Relaxed structures: Cd2Si2S3Te3

In Cd2Si2S3Te3, every Cd atom was replaced by Ca, Zn or Hg. Each began in the structure of Cd2Si2S3Te3, and the atoms and the lattice relaxed within its symmetry.

Ca2Si2S3Te3 (C2/m), held on the lattice of Cd2Si2S3Te3, relaxed in rev-vdW-DF2 (VASP):
{"group": "C2/m", "cell": {"a": 18.727, "b": 3.826, "c": 7.039, "beta": 110.07}, "sites": [["Ca", "4i", 0.1064, 0, 0.8087], ["S", "2a", 0, 0, 0], ["S", "4i", 0.1805, 0.5, 0.0553], ["Si", "4i", 0.1001, 0.5, 0.2161], ["Te", "2d", 0, 0.5, 0.5], ["Te", "4i", 0.173, 0, 0.4693]]}
